Relaxed structures: MgLa2GeO6

In MgLa2GeO6, one La atom in 6 was replaced by K, Cd or Ta. All runs used one cell of 30 atoms, in which the atoms and the lattice relaxed.

K substituting for La in MgLa2GeO6 (R-3), 1 in 6, spin-polarized, relaxed in r2SCAN:
30
Lattice="2.7646 4.7884 0 2.7646 -4.7884 0 0 0 -13.3749" pbc="T T T"
O 2.883 0.078 -13.35
O 1.391 2.253 -13.35
O 4.021 2.458 -13.35
Ge 2.765 1.596 -12.231
La 2.765 -1.596 -11.178
O 1.625 0.6 -11.13
O 4.197 1.107 -11.13
O 2.472 3.081 -11.13
Mg 0 0 -10.088
O 3.07 -3.122 -8.914
O 1.291 -1.098 -8.914
O 3.933 -0.569 -8.914
La 2.765 1.596 -8.943
Ge 2.765 -1.596 -7.836
O 1.599 -2.632 -6.762
O 4.244 -2.088 -6.762
O 2.451 -0.069 -6.762
La 0 0 -6.709
Mg 2.765 1.596 -5.607
La 2.765 -1.596 -4.487
O 4.059 0.494 -4.488
O 1.163 1.026 -4.488
O 3.072 3.268 -4.488
Ge 0 0 -3.376
O 2.454 -3.217 -2.386
O 4.323 -1.055 -2.386
O 1.516 -0.517 -2.386
La 2.765 1.596 -2.221
Mg 2.765 -1.596 -1.162
K 0 0 -0.037

K substituting for La in MgLa2GeO6 (R-3), 1 in 6, spin-polarized, relaxed in PBEsol:
30
Lattice="2.7619 4.7837 0 2.7619 -4.7837 0 0 0 -13.2882" pbc="T T T"
O 2.896 0.069 -13.265
O 1.374 2.241 -13.265
O 4.016 2.474 -13.265
Ge 2.762 1.595 -12.166
La 2.762 -1.595 -11.146
O 1.647 0.571 -11.035
O 4.205 1.141 -11.035
O 2.433 3.072 -11.035
Mg 0 0 -10.024
O 3.091 -3.125 -8.851
O 1.272 -1.114 -8.851
O 3.923 -0.545 -8.851
La 2.762 1.595 -8.908
Ge 2.762 -1.595 -7.787
O 1.609 -2.651 -6.71
O 4.253 -2.064 -6.71
O 2.423 -0.068 -6.71
La 0 0 -6.667
Mg 2.762 1.595 -5.571
La 2.762 -1.595 -4.456
O 4.044 0.468 -4.474
O 1.145 1.048 -4.474
O 3.097 3.268 -4.474
Ge 0 0 -3.358
O 2.422 -3.205 -2.382
O 4.326 -1.083 -2.382
O 1.537 -0.495 -2.382
La 2.762 1.595 -2.163
Mg 2.762 -1.595 -1.144
K 0 0 -0.026

Cd substituting for La in MgLa2GeO6 (R-3), 1 in 6, spin-polarized, relaxed in r2SCAN:
30
Lattice="2.7505 4.764 0 2.7505 -4.764 0 0 0 -13.3288" pbc="T T T"
O 3.242 0.09 -13.316
O 1.207 1.912 -13.316
O 3.803 2.762 -13.316
Ge 2.751 1.588 -12.256
La 2.751 -1.588 -11.191
O 1.659 0.534 -11.116
O 4.209 1.17 -11.116
O 2.383 3.061 -11.116
Mg 0 0 -10.084
La 2.751 1.588 -8.958
O 3.053 -3.115 -8.88
O 1.277 -1.087 -8.88
O 3.921 -0.562 -8.88
Ge 2.751 -1.588 -7.812
O 1.588 -2.614 -6.731
O 4.22 -2.082 -6.731
O 2.443 -0.068 -6.731
La 0 0 -6.698
Mg 2.751 1.588 -5.582
La 2.751 -1.588 -4.452
O 4.037 0.49 -4.456
O 1.156 1.023 -4.456
O 3.058 3.251 -4.456
Ge 0 0 -3.346
O 2.426 -3.212 -2.333
O 4.319 -1.057 -2.333
O 1.507 -0.495 -2.333
La 2.751 1.588 -2.169
Mg 2.751 -1.588 -1.1
Cd 0 0 -0.077

Cd substituting for La in MgLa2GeO6 (R-3), 1 in 6, spin-polarized, relaxed in PBEsol:
30
Lattice="2.746 4.7561 0 2.746 -4.7561 0 0 0 -13.266" pbc="T T T"
O 3.257 0.088 -13.258
O 1.194 1.892 -13.258
O 3.787 2.776 -13.258
Ge 2.746 1.585 -12.195
La 2.746 -1.585 -11.123
O 1.672 0.516 -11.047
O 4.209 1.19 -11.047
O 2.357 3.05 -11.047
Mg 0 0 -10.037
La 2.746 1.585 -8.917
O 3.07 -3.113 -8.842
O 1.261 -1.102 -8.842
O 3.907 -0.541 -8.842
Ge 2.746 -1.585 -7.774
O 1.596 -2.633 -6.695
O 4.228 -2.058 -6.695
O 2.414 -0.066 -6.695
La 0 0 -6.663
Mg 2.746 1.585 -5.558
La 2.746 -1.585 -4.434
O 4.017 0.468 -4.445
O 1.143 1.043 -4.445
O 3.078 3.245 -4.445
Ge 0 0 -3.334
O 2.397 -3.196 -2.331
O 4.315 -1.082 -2.331
O 1.525 -0.478 -2.331
La 2.746 1.585 -2.161
Mg 2.746 -1.585 -1.092
Cd 0 0 -0.071

Ta substituting for La in MgLa2GeO6 (R-3), 1 in 6, relaxed in r2SCAN:
30
Lattice="2.785 4.8238 0 2.785 -4.8238 0 0 0 -13.8417" pbc="T T T"
O 3.12 -3.181 -13.771
O 1.246 -1.117 -13.771
O 3.971 -0.526 -13.771
Ge 2.779 1.608 -12.522
La 2.779 -1.608 -11.647
O 1.74 0.498 -11.336
O 4.259 1.264 -11.336
O 2.337 3.062 -11.336
Mg 5.564 0 -10.481
La 2.779 1.608 -9.359
O 3.089 -3.173 -9.085
O 1.268 -1.094 -9.085
O 3.979 -0.556 -9.085
Ge 2.779 -1.608 -8.113
La 5.564 0 -7.181
O 1.646 -2.648 -6.906
O 4.246 -2.069 -6.906
O 2.444 -0.107 -6.906
Mg 2.779 1.608 -5.905
La 2.779 -1.608 -4.928
O 4.043 0.501 -4.591
O 1.189 1.067 -4.591
O 3.105 3.256 -4.591
Ge 5.564 0 -3.645
La 2.779 1.608 -2.632
O 2.397 -3.366 -2.388
O 4.492 -1.059 -2.388
O 1.447 -0.398 -2.388
Mg 2.779 -1.608 -1.145
Ta 5.564 0 -0.691

Ta substituting for La in MgLa2GeO6 (R-3), 1 in 6, relaxed in PBEsol:
30
Lattice="2.7789 4.8132 0 2.7789 -4.8132 0 0 0 -13.7592" pbc="T T T"
O 3.144 -3.174 -13.667
O 1.228 -1.142 -13.667
O 3.946 -0.498 -13.667
Ge 2.773 1.604 -12.494
La 2.773 -1.604 -11.568
O 1.751 0.481 -11.274
O 4.256 1.282 -11.274
O 2.31 3.05 -11.274
Mg 5.552 0 -10.44
La 2.773 1.604 -9.334
O 3.101 -3.174 -9.042
O 1.249 -1.104 -9.042
O 3.968 -0.535 -9.042
Ge 2.773 -1.604 -8.073
La 5.552 0 -7.158
O 1.658 -2.664 -6.859
O 4.247 -2.04 -6.859
O 2.412 -0.11 -6.859
Mg 2.773 1.604 -5.875
La 2.773 -1.604 -4.911
O 4.015 0.487 -4.558
O 1.184 1.087 -4.558
O 3.119 3.239 -4.558
Ge 5.552 0 -3.619
La 2.773 1.604 -2.619
O 2.374 -3.36 -2.351
O 4.492 -1.072 -2.351
O 1.452 -0.381 -2.351
Mg 2.773 -1.604 -1.131
Ta 5.552 0 -0.676

Ta substituting for La in MgLa2GeO6 (R-3), 1 in 6, relaxed in HSE06:
30
Lattice="2.7821 4.8187 0 2.7821 -4.8187 0 0 0 -13.9093" pbc="T T T"
O 3.125 -3.181 -13.86
O 1.237 -1.121 -13.86
O 3.965 -0.516 -13.86
Ge 2.776 1.606 -12.559
La 2.776 -1.606 -11.758
O 1.753 0.478 -11.372
O 4.265 1.284 -11.372
O 2.31 3.057 -11.372
Mg 5.558 0 -10.521
La 2.776 1.606 -9.411
O 3.108 -3.172 -9.102
O 1.254 -1.111 -9.102
O 3.965 -0.536 -9.102
Ge 2.776 -1.606 -8.149
La 5.558 0 -7.23
O 1.658 -2.659 -6.93
O 4.246 -2.048 -6.93
O 2.423 -0.112 -6.93
Mg 2.776 1.606 -5.942
La 2.776 -1.606 -4.984
O 4.031 0.485 -4.603
O 1.177 1.08 -4.603
O 3.119 3.254 -4.603
Ge 5.558 0 -3.661
La 2.776 1.606 -2.683
O 2.374 -3.375 -2.398
O 4.509 -1.07 -2.398
O 1.445 -0.374 -2.398
Mg 2.776 -1.606 -1.162
Ta 5.558 0 -0.714
